Relaxed structures: W2Mo2S5Se3

The amount of I in W2Mo2S5Se3 was varied, by putting it in place of one Se atom (site 2 of 3) in cells of 36 and 24 atoms. In each cell the atoms and the lattice relaxed.

I substituting for Se (site 2 of 3) in W2Mo2S5Se3 (P3m1), 11.1% I, relaxed in PBE+D3(BJ) (GPAW):
{"group": "P31m", "cell": {"a": 5.546, "c": 24.814}, "sites": [["I", "1a", 0, 0, 0.7042], ["Mo", "1a", 0, 0, 0.8811], ["Mo", "2b", "1/3", "2/3", 0.8813], ["Mo", "3c", 0, 0.6664, 0.1227], ["S", "1a", 0, 0, 0.0603], ["S", "1a", 0, 0, 0.185], ["S", "2b", "1/3", "2/3", 0.0603], ["S", "2b", "1/3", "2/3", 0.185], ["S", "3c", 0, 0.6652, 0.8188], ["S", "3c", 0, 0.6665, 0.9437], ["S", "3c", 0, 0.667, 0.4356], ["Se", "1a", 0, 0, 0.5571], ["Se", "2b", "1/3", "2/3", 0.5531], ["Se", "2b", "1/3", "2/3", 0.6946], ["Se", "3c", 0, 0.6665, 0.3037], ["W", "1a", 0, 0, 0.3732], ["W", "2b", "1/3", "2/3", 0.3733], ["W", "3c", 0, 0.6522, 0.6236]]}

I substituting for Se (site 2 of 3) in W2Mo2S5Se3 (P3m1), 16.7% I, relaxed in PBE+D3(BJ) (GPAW):
24
Lattice="1.6024 2.7755 0 -3.2049 0 0 0 0 49.8178" pbc="T T T"
S 0 1.85 1.371
Mo 0 0 2.92
S 0 1.85 4.467
Se 0 0 7.415
W 0 1.85 9.138
S 0 0 10.684
Se 0 1.85 13.669
W 0 0 15.369
I 0 1.85 17.512
S 0 0 20.556
Mo 0 1.85 22.111
S 0 0 23.659
S 0 1.85 26.55
Mo 0 0 28.099
S 0 1.85 29.646
Se 0 0 32.601
W 0 1.85 34.324
S 0 0 35.87
Se 0 1.85 38.827
W 0 0 40.541
Se 0 1.85 42.254
S 0 0 45.196
Mo 0 1.85 46.745
S 0 0 48.291
